Relaxed structures: TiCoNiSi6

Shear strain was applied to TiCoNiSi6 between [0001] and [11-20]. The strain is the decrease of the right angle between them, in hundredths of a radian. Only the atoms relaxed in the strained cells.

TiCoNiSi6 (P3m1), +1.5% shear strain between [0001] and [11-20], relaxed in PBEsol (VASP):
9
Lattice="0.0137 1.8305 -3.1706 0.0137 1.8305 3.1706 10.7441 0.0806 0" pbc="T T T"
Si 4.349 1.861 -1.057
Ti 7.179 1.883 -1.057
Si 9.957 1.906 -1.057
Ni 0.188 0.003 0
Si 2.553 0.024 0
Si 8.679 3.724 0
Si 1.128 1.839 1.057
Co 3.401 1.857 1.057
Si 5.652 1.87 1.056

TiCoNiSi6 (P3m1), +3% shear strain between [0001] and [11-20], relaxed in PBEsol (VASP):
9
Lattice="0.0275 1.8305 -3.1706 0.0275 1.8305 3.1706 10.7441 0.1612 0" pbc="T T T"
Si 4.362 1.891 -1.057
Ti 7.192 1.935 -1.057
Si 9.972 1.981 -1.057
Ni 0.188 0.007 0.001
Si 2.554 0.048 -0.001
Si 8.706 3.788 0.002
Si 1.141 1.847 1.059
Co 3.415 1.883 1.057
Si 5.665 1.909 1.055

TiCoNiSi6 (P3m1), +4.5% shear strain between [0001] and [11-20], relaxed in PBEsol (VASP):
9
Lattice="0.0412 1.8305 -3.1706 0.0412 1.8305 3.1706 10.7441 0.2418 0" pbc="T T T"
Si 4.374 1.921 -1.057
Ti 7.206 1.986 -1.057
Si 9.987 2.057 -1.058
Ni 0.189 0.01 0.002
Si 2.555 0.073 -0.002
Si 8.734 3.851 0.004
Si 1.154 1.855 1.061
Co 3.428 1.909 1.056
Si 5.679 1.949 1.052
